Crystal record: TiTaO4 (Cmc21)

The starting structure is that of LaTaO4 (Cmc2_1), with La replaced by Ti.

VASP relaxed the cell in PBE, with PBE PAW potentials (O, Ti_sv, Ta_pv), a 520 eV cutoff, Gaussian smearing of 0.1 eV. That geometry also served for r2SCAN (VASP). A copy was also relaxed with the machine-learned potential SevenNet-l3i5.

Computing times, on virtual CPUs of a shared server
Method | k-points | One run
PBE (VASP) | 9×9×6 | 4.3 min on 12 CPUs
r2SCAN (VASP) | 9×9×6 | 16 min on 16 CPUs
SevenNet-l3i5 | n/a | under 1 s on 1 CPU
One run is the wall time to compute the 12-atom cell from scratch, at fixed geometry with those k-points, plus any analysis of its bands, orbitals and charges, which differs between methods.

A machine-learned potential finds that this structure, once disturbed, distorts and gains at least 32 meV per atom. The density of states is a broadened average over interpolated bands, and can be 20% or more from the value at the Fermi level itself. PBE often misses the gap of magnetic compounds like this one. The spins were started parallel, and another order may lie lower.

The crystal is orthorhombic (Cmc21). Its primitive cell in POSCAR format:
TiTaO4
1.0
1.8476 -8.0371 0
1.8476 8.0371 0
0 0 5.1382
O Ti Ta
8 2 2
Direct
0.8882 0.1118 0.842
0.1118 0.8882 0.342
0.498 0.502 0.0117
0.502 0.498 0.5117
0.7143 0.2857 0.4377
0.2857 0.7143 0.9377
0.6691 0.3309 0.9349
0.3309 0.6691 0.4349
0.7818 0.2182 0.1114
0.2182 0.7818 0.6114
0.5892 0.4108 0.229
0.4108 0.5892 0.729

At 0 K, SevenNet-l3i5 finds it unstable, with imaginary vibration at the zone centre (down to 52i cm⁻¹). In PBE another structure, of space group I41md, lies 152 meV/atom lower.

Formation energy (eV/atom): PBE gives −2.723, SevenNet-l3i5 gives −2.724
Spin moment per atom (μB): PBE gives 0.17, r2SCAN gives 0.17
Volume per atom (Å³): PBE gives 12.72, SevenNet-l3i5 gives 12.61
Density of states within 0.4 eV of E_F (states/eV per atom): PBE gives 0.31, r2SCAN gives 0.21

It has no band gap in PBE, and the states at the Fermi level are mainly Ti d.

A sample of this composition has been made, with a cell that fits P42/mnm (quoted by Hiroi, 2015).